Tetragonal Ta2Pb from first principles

Ta2Pb was derived from Ta2Sn (I4/mmm) by replacing Sn by Pb.

Our DFT code relaxed the cell in r2SCAN, with our DFT code's soft PAW datasets, plane waves to 500 eV, Gaussian smearing of 0.1 eV. A copy was also relaxed with the hybrid HSE06 (our DFT code), PBEsol (our DFT code) and r2SCAN+SOC (our DFT code).

Computing times, on virtual CPUs of a shared AMD EPYC server
Method | k-points | One run
r2SCAN (our DFT code) | 11×11×11 | 29 s on 1 CPU
r2SCAN (VASP) | 11×11×11 | not given
PBEsol (our DFT code) | 11×11×11 | 22 s on 1 CPU
MS-B86bl (VASP) | 11×11×11 | not given
r2SCAN+SOC (our DFT code) | 11×11×11 | 2.4 min on 4 CPUs
HSE06 (our DFT code) | 9×9×9 | 37 s on 4 CPUs
RPA@r2SCAN (VASP) | n/a | not given
One run is the wall time to compute the 3-atom cell from scratch, at fixed geometry with those k-points, plus any analysis of its bands, orbitals and charges, which differs between methods. The RPA's time for a cell covers about twenty starts of its program, on the primitive cell and several k-meshes, which count as one run.

HSE06 tends to make a metal's bands too wide and its moments too large, so a GGA is often nearer to measurement. The density of states is a broadened average over interpolated bands, and can be 20% or more from the value at the Fermi level itself.

The crystal is tetragonal (I4/mmm). Its primitive cell in fractional coordinates:
a, b, c = 3.578, 3.578, 5.277 Å; α, β, γ = 109.81°, 70.19°, 90°
Pb 0 0 0
Ta 0.3231 0.6769 0.3537
Ta 0.6769 0.3231 0.6463

At 0 K, PBEsol finds no imaginary vibration at the zone centre. In r2SCAN it is unstable against its elements. The RPA's numerical error is about 5 meV per atom in a crystal with a clear gap and 15 in one without, or at times three times that, so it doesn't resolve smaller differences. In RPA@r2SCAN (VASP), at the r2SCAN geometry, this crystal's formation energy from the elements is 0.235 eV/atom.

Property | Method and value
Formation energy (eV/atom) | r2SCAN gives 0.288, HSE06 gives 0.236, PBEsol gives 0.298, r2SCAN+SOC gives 0.281
Volume per atom (Å³) | r2SCAN gives 19.76, HSE06 gives 19.62, PBEsol gives 19.44, r2SCAN+SOC gives 19.68
Bulk modulus (GPa) | r2SCAN gives 158, HSE06 gives 165, PBEsol gives 159
Density of states at E_F (states/eV per atom) | r2SCAN gives 0.36, HSE06 gives 0.30, PBEsol gives 0.43, r2SCAN+SOC gives 0.37
Shear modulus (GPa) | r2SCAN gives 80, HSE06 gives 85, PBEsol gives 80
Debye temperature from elasticity (K) | r2SCAN gives 275, HSE06 gives 284, PBEsol gives 274
Highest phonon at Γ (cm⁻¹) | HSE06 gives 165, PBEsol gives 162

It has no band gap in r2SCAN, and the states at the Fermi level are mainly Ta d. It has none in HSE06 either.